Crystal record: HfRh2Fe (P4/mmm)

HfRh2Fe was modelled from TiRh2Ni (P4/mmm) by replacing Ti by Hf, then replacing Ni by Fe.

r2SCAN: meta-GGA DFT (our DFT code), gave the structure
HSE06: hybrid DFT (our DFT code), relaxed for itself
PBEsol: plane-wave DFT (our DFT code), relaxed for itself

Computing times, on virtual CPUs of a shared Intel Xeon server
Method | k-points | One run
r2SCAN (our DFT code) | 9×9×9 | 2 min on 1 CPU
PBEsol (our DFT code) | 9×9×9 | 67 s on 1 CPU
SCAN (VASP) | 9×9×9 | not given
TASK (VASP) | 9×9×9 | not given
HSE06 (our DFT code) | 7×7×7 | 66 s on 4 CPUs
HSE12 (our DFT code) | 7×7×7 | 78 s on 4 CPUs
RPA@PBEsol (VASP) | n/a | not given
One run is the wall time to compute the 4-atom cell from scratch, at fixed geometry with those k-points, plus any analysis of its bands, orbitals and charges, which differs between methods. The RPA's time for a cell covers about twenty starts of its program, on the primitive cell and several k-meshes, which count as one run.

A machine-learned potential finds that this structure, once disturbed, distorts and gains at least 10 meV per atom. r2SCAN tends to overstate a metal's moments. HSE06 tends to make a metal's bands too wide and its moments too large, so a GGA is often nearer to measurement. Bulk HfRh2Fe was computed with parallel spins. At its relaxed geometry under PBEsol, the lower of two antiparallel starts ends about 20 meV per magnetic atom lower, so the moment, gap and stability given are not the ground state's. A review of the runs doubts the volume per atom and spin moment per atom from HSE12 (our DFT code), as the cell may not be fully relaxed.

Formation energy (eV/atom): r2SCAN gives −0.623, HSE06 gives −0.888, PBEsol gives −0.518
Spin moment per atom (μB): r2SCAN gives 0.95, HSE06 gives 0.92, PBEsol gives 0.84
Volume per atom (Å³): r2SCAN gives 15.09, HSE06 gives 15.21, PBEsol gives 14.61
Bulk modulus (GPa): HSE06 gives 167, PBEsol gives 196

It has no band gap in r2SCAN, and the states at the Fermi level are mainly Fe d and Rh d. It has none in HSE06 either. LDA in the program VASP disagrees on the spin moment per atom, giving 0.50 μB.

At 0 K, r2SCAN finds no imaginary vibration at the zone centre, though the machine-learned potential MACE-MPA-0 finds it unstable, with imaginary vibration in a supercell of 32 atoms (down to 34i cm⁻¹). The RPA's numerical error is about 5 meV per atom in a crystal with a clear gap and 15 in one without (40 in a magnetic metal), or at times three times that, so it doesn't resolve smaller differences. Its formation energies count from magnetic elements whose own energies can be 0.1 to 0.2 eV per atom off. In RPA@PBEsol (VASP), at the r2SCAN geometry and so with some strain energy, this crystal's formation energy from the elements is −0.648 eV/atom.

data_HfRh2Fe
_symmetry_space_group_name_H-M 'P4/mmm'
_symmetry_Int_Tables_number 123
_cell_length_a 4.147
_cell_length_b 4.147
_cell_length_c 3.509
_cell_angle_alpha 90
_cell_angle_beta 90
_cell_angle_gamma 90
loop_
_atom_site_label
_atom_site_fract_x
_atom_site_fract_y
_atom_site_fract_z
Hf1 0 0 0
Fe1 0.5 0.5 0
Rh1 0 0.5 0.5